Tetragonal Sc2HfAu from first principles

Sc2HfAu was built from Sc2HfCu (P4/mmm) by replacing Cu by Au.

How was it computed?
Our DFT code relaxed the cell in PBEsol, with our DFT code's soft PAW datasets, plane waves to 420 eV, Gaussian smearing of 0.1 eV. That geometry also served for r2SCAN+SOC (VASP). A copy was also relaxed with the hybrid HSE06 (our DFT code) and the machine-learned potential MACE-MPA-0.

Computing times, on virtual CPUs of a shared AMD EPYC server
Method | k-points | One run
PBEsol (our DFT code) | 12×12×5 | 35 s on 1 CPU
r2SCAN+SOC (VASP) | 12×12×5 | not given
OFR2 (VASP) | 12×12×5 | not given
r2SCAN (VASP) | 12×12×5 | not given
HSE06 (our DFT code) | 10×10×4 | 38 s on 4 CPUs
MACE-MPA-0 | n/a | under 1 s on 1 CPU
One run is the wall time to compute the 4-atom cell from scratch, at fixed geometry with those k-points, plus any analysis of its bands, orbitals and charges, which differs between methods.

The Fermi velocity is from interpolated bands, which at times puts it 10 to 20% too low. HSE06 tends to make a metal's bands too wide and its moments too large, so a GGA is often nearer to measurement. The density of states is a broadened average over interpolated bands, and can be 20% or more from the value at the Fermi level itself.

What does the calculation predict?
Property | PBEsol | HSE06 | r2SCAN+SOC | MACE-MPA-0
Formation energy (eV/atom) | −0.388 | −0.370 | n/a | −0.384
Volume per atom (Å³) | 20.49 | 21.61 | n/a | 21.34
Bulk modulus (GPa) | 91 | 92 | n/a | 82
Density of states at E_F (states/eV per atom) | 1.11 | 0.83 | 1.00 | n/a
Shear modulus (GPa) | 35 | 52 | n/a | 35
Debye temperature from elasticity (K) | 236 | 286 | n/a | 237
Highest phonon at Γ (cm⁻¹) | 218 | 218 | n/a | 186
Mean Fermi velocity (10⁵ m/s) | 2.8 | 3.2 | n/a | n/a

It has no band gap in PBEsol, and the states at the Fermi level are mainly Sc d and Hf d. It has none in HSE06 either.

What is known of its stability?
At 0 K, PBEsol finds no imaginary vibration at the zone centre.

Where are the atoms?
The crystal is tetragonal (P4/mmm). Its primitive cell in JSON:
{"lattice_angstrom": [[0.0, 3.2197, 0.0], [0.0, 0.0, 3.2197], [7.9074, 0.0, 0.0]], "species": ["Sc", "Sc", "Au", "Hf"], "fractional": [[0.0, 0.0, 0.2724], [0.0, 0.0, 0.7276], [0.5, 0.5, 0.5], [0.5, 0.5, 0.0]]}